Computed properties of AlTaC2 (R-3m)

This crystal was built from TiTaC2 (R-3m; itself made from TaC by substitution) by replacing Ti by Al.

Structure relaxed by PBEsol in a DFT program. Relaxed separately: the machine-learned potential PET-MAD-S 1.6.

Computing times, on virtual CPUs of a shared Intel Xeon (Granite Rapids) server
Method | k-points | One run
PBEsol | 14×14×14 | 33 s on 1 CPU
r2SCAN | 14×14×14 | 51 s on 1 CPU
PET-MAD-S 1.6 | n/a | under 1 s on 1 CPU
One run is the wall time to compute the 4-atom cell from scratch, at fixed geometry with those k-points, plus any analysis of its bands, orbitals and charges, which differs between methods.

The formation energy's elemental references include diamond-cubic C. The plasma energy is the unscreened one, from the bands' slopes on the Fermi surface, which was sampled on a fine grid of its own, and not on the k-mesh. It is not the plasmon's energy, which is shifted by transitions between bands. Among metals that have been measured, Drude fits to optical data mostly come within 10% of such values for simple and noble metals. They are up to about 40% lower for transition metals and their compounds, and lower still for strongly correlated ones. The mean over directions is a root mean square. Spin-orbit coupling can matter with Ta: in tests on metals with 5d elements, it lowered the plasma energy by 5% typically and 17% at most. The resistivity is only the part that phonons cause in a perfect, ordered crystal, by the Boltzmann equation with harmonic phonons and no thermal expansion. In tests, half of 39 compounds measured 1.2 to 2 times PBEsol's, in part from their defects. A third measured more, carbides often several times as much, and a few somewhat less. Spin-orbit coupling is left out, and can matter with Ta: in tests with Ta, W, Re, Ir and Pt, leaving it out put the resistivity 4 to 36% low. The mean over directions is the inverse of the mean conductivity, and is near a polycrystal's value.

Property | PBEsol | PET-MAD-S 1.6
Formation energy (eV/atom) | −0.157 | −0.271
Volume per atom (Å³) | 10.32 | 10.43
Resistivity from phonons at 300 K (mean over directions), in μΩ cm | 18.6 | n/a
Drude plasma energy (mean over directions), in eV | 4.96 | n/a

It has no band gap in PBEsol, and the states at the Fermi level are mainly C p and Ta d. r2SCAN in a DFT program disagrees on the resistivity from phonons at 300 K (mean over directions), giving 27.9 μΩ cm.

At 0 K, PBEsol finds no imaginary vibration in a supercell of 108 atoms.

The crystal is trigonal (R-3m). Its primitive cell in POSCAR format:
AlTaC2
1.0
-3.0974 0 0
1.5487 -2.6824 0
1.5487 0.8941 4.9681
C Al Ta
2 1 1
Direct
0.5025 0.2513 0.7538
0.4975 0.7487 0.2462
0 0 0
0 0.5 0.5